Computed properties of ZrTi2SSe5 (Cm)

This crystal was built from Zr3SSe5 (P31m; itself made from ZrSe2 by substitution) by replacing 66.7% of the Zr by Hf in an ordered pattern, then replacing Hf by Ti.

The geometry is from r2SCAN+D3(BJ) (our DFT code, 500 eV cutoff) under symmetry constraints. Single-point runs followed with LAK (VASP). Values from the hybrid HSE06+D3(BJ) (our DFT code) and rVV10 (our DFT code) follow a separate relaxation.

Computing times, on virtual CPUs of a shared AMD EPYC server
Method | k-points | One run
r2SCAN+D3(BJ) (our DFT code) | 5×5×5 | 1.9 min on 1 CPU
rVV10 (our DFT code) | 5×5×5 | 61 s on 1 CPU
LAK (VASP) | 5×5×5 | not given
HSE03 (our DFT code) | 5×5×5 | 1.8 min on 4 CPUs
HSE06+D3(BJ) (our DFT code) | 5×5×5 | 1.9 min on 4 CPUs
One run is the wall time to compute the 9-atom cell from scratch, at fixed geometry with those k-points, plus any analysis of its bands, orbitals and charges, which differs between methods.

The formation energy's elemental references include the S8 molecule. HSE06+D3(BJ) (our DFT code): In tests on layered crystals, this functional made a layer's own lattice about 1% too small, and put the layers about 3% too close. The density of states is a broadened average over interpolated bands, and can be 20% or more from the value at the Fermi level itself.

data_ZrTi2SSe5
_symmetry_space_group_name_H-M 'Cm'
_symmetry_Int_Tables_number 8
_cell_length_a 6.255
_cell_length_b 10.81
_cell_length_c 6.046
_cell_angle_alpha 90
_cell_angle_beta 90.48
_cell_angle_gamma 90
loop_
_atom_site_label
_atom_site_fract_x
_atom_site_fract_y
_atom_site_fract_z
S1 0.0161 0 0.229
Se1 0.3219 0 0.7467
Se2 0.3364 0.3262 0.7481
Se3 0.4941 0.1737 0.257
Ti1 0.165 0.1644 0.0033
Zr1 0.6709 0 0.0075

Property | r2SCAN+D3(BJ) | HSE06+D3(BJ) | rVV10 | LAK
Band gap (eV) | 0.03 | 0.15 | 0.00 | 0.20
Formation energy (eV/atom) | −1.425 | −1.404 | −1.206 | n/a
Volume per atom (Å³) | 22.71 | 21.15 | 23.26 | n/a
Density of states within 0.4 eV of E_F (states/eV per atom) | n/a | n/a | 0.34 | n/a

At 0 K, r2SCAN+D3(BJ) finds no imaginary vibration at the zone centre.